Relaxed structures: LiCu3MnSe4

One point defect at a time was put into LiCu3MnSe4: Mn-on-Li antisite; Mn vacancy; Cu-on-Mn antisite. The perfect cell has 36 atoms. Its lattice was held, and the atoms relaxed.

LiCu3MnSe4 (P-43m), spin-polarized, relaxed in PBEsol:
{"group": "P-43m", "cell": {"a": 5.595}, "sites": [["Cu", "3c", 0, 0.5, 0.5], ["Li", "1a", 0, 0, 0], ["Mn", "1b", 0.5, 0.5, 0.5], ["Se", "4e", 0.2565, 0.2565, 0.2565]]}

A neutral Mn-on-Li antisite in LiCu3MnSe4 (P-43m), 36-atom cell, spin-polarized, relaxed in PBEsol:
{"group": "I-43m", "cell": {"a": 11.19}, "sites": [["Cu", "24g", 0.0007, 0.2502, 0.7498], ["Li", "6b", 0, 0, 0.5], ["Mn", "2a", 0, 0, 0], ["Mn", "8c", 0.2492, 0.2492, 0.7508], ["Se", "8c", 0.1249, 0.1249, 0.1249], ["Se", "24g", 0.1265, 0.3717, 0.3717]]}

A neutral Mn vacancy in LiCu3MnSe4 (P-43m), 36-atom cell, spin-polarized, relaxed in PBEsol:
{"group": "I-43m", "cell": {"a": 11.19}, "sites": [["Cu", "12d", 0, 0.25, 0.5], ["Cu", "12e", 0, 0, 0.2428], ["Li", "8c", 0.2461, 0.2461, 0.7539], ["Mn", "6b", 0, 0, 0.5], ["Se", "8c", 0.1205, 0.1205, 0.8795], ["Se", "24g", 0.1198, 0.1198, 0.3771]]}

A neutral Cu-on-Mn antisite in LiCu3MnSe4 (P-43m), 36-atom cell, spin-polarized, relaxed in PBEsol:
{"group": "I-43m", "cell": {"a": 11.19}, "sites": [["Cu", "2a", 0, 0, 0], ["Cu", "12d", 0, 0.25, 0.5], ["Cu", "12e", 0, 0, 0.2448], ["Li", "8c", 0.2482, 0.2482, 0.2482], ["Mn", "6b", 0, 0, 0.5], ["Se", "8c", 0.1258, 0.1258, 0.8742], ["Se", "24g", 0.1199, 0.1199, 0.378]]}
